Relaxed structures: BaCaNH

In BaCaNH, every Ca atom was replaced by Mg, Sr or Cd. Each began in the structure of BaCaNH, and the atoms and the lattice relaxed within its symmetry.

BaCaNH (P63mc), relaxed in PBEsol (GPAW):
{"group": "P6_3mc", "cell": {"a": 4.265, "c": 9.598}, "sites": [["Ba", "2b", "1/3", "2/3", 0.9888], ["Ca", "2a", 0, 0, 0.2224], ["H", "2a", 0, 0, 0.467], ["N", "2b", "1/3", "2/3", 0.7047]]}

BaCaNH (P63mc), relaxed in LDA (ABINIT):
{"group": "P6_3mc", "cell": {"a": 4.211, "c": 9.427}, "sites": [["Ba", "2b", "1/3", "2/3", 0.9903], ["Ca", "2a", 0, 0, 0.2219], ["H", "2a", 0, 0, 0.467], ["N", "2b", "1/3", "2/3", 0.7037]]}

BaCaNH (P63mc), relaxed in r2SCAN+D3(BJ) (GPAW):
{"group": "P6_3mc", "cell": {"a": 4.285, "c": 9.645}, "sites": [["Ba", "2b", "1/3", "2/3", 0.9906], ["Ca", "2a", 0, 0, 0.2229], ["H", "2a", 0, 0, 0.4654], ["N", "2b", "1/3", "2/3", 0.704]]}

BaMgNH (P63mc), relaxed in PBEsol (GPAW):
{"group": "P6_3mc", "cell": {"a": 3.668, "c": 12.018}, "sites": [["Ba", "2b", "1/3", "2/3", 0.0449], ["H", "2a", 0, 0, 0.4062], ["Mg", "2a", 0, 0, 0.2511], ["N", "2b", "1/3", "2/3", 0.6807]]}

BaMgNH (P63mc), relaxed in LDA (ABINIT):
{"group": "P6_3mc", "cell": {"a": 3.618, "c": 11.947}, "sites": [["Ba", "2b", "1/3", "2/3", 0.0454], ["H", "2a", 0, 0, 0.4055], ["Mg", "2a", 0, 0, 0.2511], ["N", "2b", "1/3", "2/3", 0.6809]]}

BaMgNH (P63mc), relaxed in r2SCAN+D3(BJ) (GPAW):
{"group": "P6_3mc", "cell": {"a": 3.673, "c": 12.025}, "sites": [["Ba", "2b", "1/3", "2/3", 0.0439], ["H", "2a", 0, 0, 0.4052], ["Mg", "2a", 0, 0, 0.2512], ["N", "2b", "1/3", "2/3", 0.6826]]}

BaSrNH (P63mc), relaxed in PBEsol (GPAW):
{"group": "P6_3mc", "cell": {"a": 4.452, "c": 10.038}, "sites": [["Ba", "2b", "1/3", "2/3", 0.9769], ["H", "2a", 0, 0, 0.4673], ["N", "2b", "1/3", "2/3", 0.7222], ["Sr", "2a", 0, 0, 0.2166]]}

BaSrNH (P63mc), relaxed in LDA (ABINIT):
{"group": "P6_3mc", "cell": {"a": 4.394, "c": 9.768}, "sites": [["Ba", "2b", "1/3", "2/3", 0.9815], ["H", "2a", 0, 0, 0.4674], ["N", "2b", "1/3", "2/3", 0.7169], ["Sr", "2a", 0, 0, 0.217]]}

BaSrNH (P63mc), relaxed in r2SCAN+D3(BJ) (GPAW):
{"group": "P6_3mc", "cell": {"a": 4.483, "c": 9.994}, "sites": [["Ba", "2b", "1/3", "2/3", 0.9801], ["H", "2a", 0, 0, 0.4674], ["N", "2b", "1/3", "2/3", 0.7176], ["Sr", "2a", 0, 0, 0.2178]]}

BaCdNH (P63mc), relaxed in PBEsol (GPAW) (doubtful: two programs disagree under PBEsol):
{"group": "P6_3mc", "cell": {"a": 3.814, "c": 11.651}, "sites": [["Ba", "2b", "1/3", "2/3", 0.0451], ["Cd", "2a", 0, 0, 0.2551], ["H", "2a", 0, 0, 0.4098], ["N", "2b", "1/3", "2/3", 0.6729]]}

BaCdNH (P63mc), relaxed in LDA (ABINIT):
{"group": "P6_3mc", "cell": {"a": 3.768, "c": 11.54}, "sites": [["Ba", "2b", "1/3", "2/3", 0.0449], ["Cd", "2a", 0, 0, 0.2551], ["H", "2a", 0, 0, 0.4095], ["N", "2b", "1/3", "2/3", 0.6734]]}

BaCdNH (P63mc), relaxed in r2SCAN+D3(BJ) (GPAW):
{"group": "P6_3mc", "cell": {"a": 3.837, "c": 11.727}, "sites": [["Ba", "2b", "1/3", "2/3", 0.0444], ["Cd", "2a", 0, 0, 0.2552], ["H", "2a", 0, 0, 0.4098], ["N", "2b", "1/3", "2/3", 0.6735]]}

BaSrNH (P63mc), held on the lattice of BaCaNH, relaxed in r2SCAN (VASP):
{"group": "P6_3mc", "cell": {"a": 4.302, "c": 9.656}, "sites": [["Ba", "2b", "1/3", "2/3", 0.9917], ["H", "2a", 0, 0, 0.4714], ["N", "2b", "1/3", "2/3", 0.6948], ["Sr", "2a", 0, 0, 0.225]]}

BaSrNH (P63mc), held on the lattice of BaCaNH, relaxed in PBEsol (GPAW):
{"group": "P6_3mc", "cell": {"a": 4.265, "c": 9.597}, "sites": [["Ba", "2b", "1/3", "2/3", 0.9917], ["H", "2a", 0, 0, 0.4743], ["N", "2b", "1/3", "2/3", 0.6896], ["Sr", "2a", 0, 0, 0.2273]]}

BaSrNH (P63mc), held on the lattice of BaCaNH, relaxed in LDA (ABINIT):
{"group": "P6_3mc", "cell": {"a": 4.211, "c": 9.426}, "sites": [["Ba", "2b", "1/3", "2/3", 0.9918], ["H", "2a", 0, 0, 0.4752], ["N", "2b", "1/3", "2/3", 0.6882], ["Sr", "2a", 0, 0, 0.2276]]}

BaSrNH (P63mc), held on the lattice of BaCaNH, relaxed in r2SCAN+D3(BJ) (GPAW):
{"group": "P6_3mc", "cell": {"a": 4.285, "c": 9.645}, "sites": [["Ba", "2b", "1/3", "2/3", 0.9922], ["H", "2a", 0, 0, 0.4723], ["N", "2b", "1/3", "2/3", 0.6921], ["Sr", "2a", 0, 0, 0.2263]]}
